Hf2MoAl3 (R-3m)

Hf2MoAl3 was built from Sc2MoAl3 (R-3m) by replacing Sc by Hf.

Our DFT code relaxed the cell in r2SCAN, with our DFT code's soft PAW datasets, plane waves to 500 eV, Gaussian smearing of 0.1 eV. A copy was also relaxed with PBEsol (our DFT code).

Computing times, on virtual CPUs of a shared Intel Xeon server
Method | k-points | One run
r2SCAN (our DFT code) | 8×8×8 | 1.8 min on 1 CPU
PBEsol (our DFT code) | 8×8×8 | 46 s on 1 CPU
rMS-RPBEl (VASP) | 8×8×8 | not given
rSCAN (GPAW) | 8×8×8 | not given
HSE06 (our DFT code) | 7×7×7 | 2.6 min on 4 CPUs
HSEsol+SOC (our DFT code) | 7×7×7 | 4.8 min on 16 CPUs
One run is the wall time to compute the 6-atom cell from scratch, at fixed geometry with those k-points, plus any analysis of its bands, orbitals and charges, which differs between methods.

The plasma energy is the unscreened one, from the bands' slopes on the Fermi surface, which was sampled on a fine grid of its own, and not on the k-mesh. It is not the plasmon's energy, which is shifted by transitions between bands. Among metals that have been measured, Drude fits to optical data mostly come within 10% of such values for simple and noble metals. They are up to about 40% lower for transition metals and their compounds, and lower still for strongly correlated ones. The mean over directions is a root mean square. Spin-orbit coupling can matter with Hf: in tests on metals with 5d elements, it lowered the plasma energy by 5% typically and 17% at most. The resistivity is only the part that phonons cause in a perfect, ordered crystal, by the Boltzmann equation with harmonic phonons and no thermal expansion. In tests, half of 74 compounds measured 1.1 to 2 times r2SCAN's value, or 1.2 to 2.1 times PBEsol's, in part from their defects. A quarter measured more, carbides often several times as much, and a few about a third less than was computed. Spin-orbit coupling is left out, and can matter with Hf: in tests with Ta, W, Re, Ir and Pt, leaving it out put the resistivity 4 to 36% low. The mean over directions is the inverse of the mean conductivity, and is near a polycrystal's value.

Formation energy (eV/atom): r2SCAN gives −0.455, PBEsol gives −0.393
Volume per atom (Å³): r2SCAN gives 17.44, PBEsol gives 17.19
Resistivity from phonons at 300 K (mean over directions), in μΩ cm: r2SCAN gives 35.5, PBEsol gives 48.9
Drude plasma energy (mean over directions), in eV: r2SCAN gives 3.88, PBEsol gives 3.62

It has no band gap in r2SCAN, and the states at the Fermi level are mainly Hf d and Mo d. It has none in HSE06 or HSEsol+SOC either.

At 0 K, r2SCAN finds no imaginary vibration in a supercell of 48 atoms.

The crystal is trigonal (R-3m). Its primitive cell in JSON:
{"lattice_angstrom": [[2.6324, 1.5198, 4.3583], [-2.6324, 1.5198, 4.3583], [0.0, -3.0396, 4.3583]], "species": ["Al", "Al", "Al", "Hf", "Hf", "Mo"], "fractional": [[0.0, 0.0, 0.5], [0.5, 0.0, 0.0], [0.0, 0.5, 0.0], [0.3713, 0.3713, 0.3713], [0.6287, 0.6287, 0.6287], [0.0, 0.0, 0.0]]}